Tetragonal Hf2TiNbO8 from first principles

Hf2TiNbO8 was built from HfZrO4 (I41/amd; itself made from ZrO2 by substitution) by replacing Zr by Nb, then replacing 50% of the Nb by Ti in an ordered pattern.

Method
We optimised the atoms and lattice with plane-wave PBE in GPAW, keeping the symmetry. For comparison we relaxed it with the machine-learned potential MACE-MPA-0.

Computing times, on virtual CPUs of a shared server
Method | k-points | One run
PBE (GPAW) | 9×9×9 | 14 min on 8 CPUs
r2SCAN (VASP) | 9×9×9 | not given
MACE-MPA-0 | n/a | under 1 s on 1 CPU
One run is the wall time to compute the 12-atom cell from scratch, at fixed geometry with those k-points, plus any analysis of its bands, orbitals and charges, which differs between methods.

A machine-learned potential finds that this structure, once disturbed, distorts and gains at least 92 meV per atom. PBE often misses the gap of magnetic compounds like this one. The spins were started parallel, and another order may lie lower.

Structure
data_Hf2TiNbO8
_symmetry_space_group_name_H-M 'I-4m2'
_symmetry_Int_Tables_number 119
_cell_length_a 5.008
_cell_length_b 5.008
_cell_length_c 10.038
_cell_angle_alpha 90
_cell_angle_beta 90
_cell_angle_gamma 90
loop_
_atom_site_label
_atom_site_fract_x
_atom_site_fract_y
_atom_site_fract_z
O1 0.2568 0.2493 0.1253
Ti1 0 0 0.5
Nb1 0.5 0 0.25
Hf1 0 0 0
Hf2 0 0.5 0.25

Properties
Property | PBE | MACE-MPA-0
Formation energy (eV/atom) | −2.958 | −3.182
Spin moment per atom (μB) | 0.08 | n/a
Volume per atom (Å³) | 10.49 | 10.51
Bulk modulus (GPa) | n/a | 254

It has no band gap in PBE, and the states at the Fermi level are mainly Ti d and Nb d.

Stability
At 0 K, MACE-MPA-0 finds it unstable, with imaginary vibration at the zone centre (down to 245i cm⁻¹).